Crystal record: Ca2DyS3 (P-3m1)

Ca2DyS3 was built from Ca2YS3 (P-3m1) by replacing Y by Dy.

PBEsol: plane-wave DFT (our DFT code), gave the structure
HSE06: hybrid DFT (our DFT code), relaxed for itself
PET-OMat-S: machine-learned potential, relaxed for itself

Computing times, on virtual CPUs of a shared AMD EPYC server
Method | k-points | One run
PBEsol (our DFT code) | 11×11×4 | 74 s on 1 CPU
r2SCAN (our DFT code) | 11×11×4 | 2 min on 2 CPUs
HSE06 (our DFT code) | 9×9×3 | 2.9 min on 16 CPUs
PET-OMat-S | n/a | under 1 s on 1 CPU
One run is the wall time to compute the 6-atom cell from scratch, at fixed geometry with those k-points, plus any analysis of its bands, orbitals and charges, which differs between methods.

The formation energy's elemental references include the S8 molecule. PBEsol: Without U the 4f levels lie too near the Fermi level. HSE06: An open 4f shell can settle in one of several states, which need not be the lowest. HSE06 tends to make a metal's bands too wide and its moments too large, so a GGA is often nearer to measurement. The density of states is a broadened average over interpolated bands, and can be 20% or more from the value at the Fermi level itself. The spins were started parallel, and another order may lie lower.

data_Ca2DyS3
_symmetry_space_group_name_H-M 'P-3m1'
_symmetry_Int_Tables_number 164
_cell_length_a 3.942
_cell_length_b 3.942
_cell_length_c 9.732
_cell_angle_alpha 90
_cell_angle_beta 90
_cell_angle_gamma 120
loop_
_atom_site_label
_atom_site_fract_x
_atom_site_fract_y
_atom_site_fract_z
S1 0 0 0.5
S2 0.6667 0.3333 0.1639
Ca1 0.3333 0.6667 0.3343
Dy1 0 0 0

At 0 K, PET-OMat-S finds no imaginary vibration in a supercell of 24 atoms.

Property | PBEsol | HSE06 | PET-OMat-S
Formation energy (eV/atom) | −2.234 | n/a | −2.095
Spin moment per atom (μB) | 0.75 | 0.68 | n/a
Volume per atom (Å³) | 21.83 | 23.46 | 22.34
Bulk modulus (GPa) | n/a | n/a | 68
Density of states at E_F (states/eV per atom) | 1.12 | 0.60 | n/a

It has no band gap in PBEsol. It has none in HSE06 either. All-electron WC in the program FLEUR disagrees on the density of states at E_F, giving 2.94 states/eV per atom.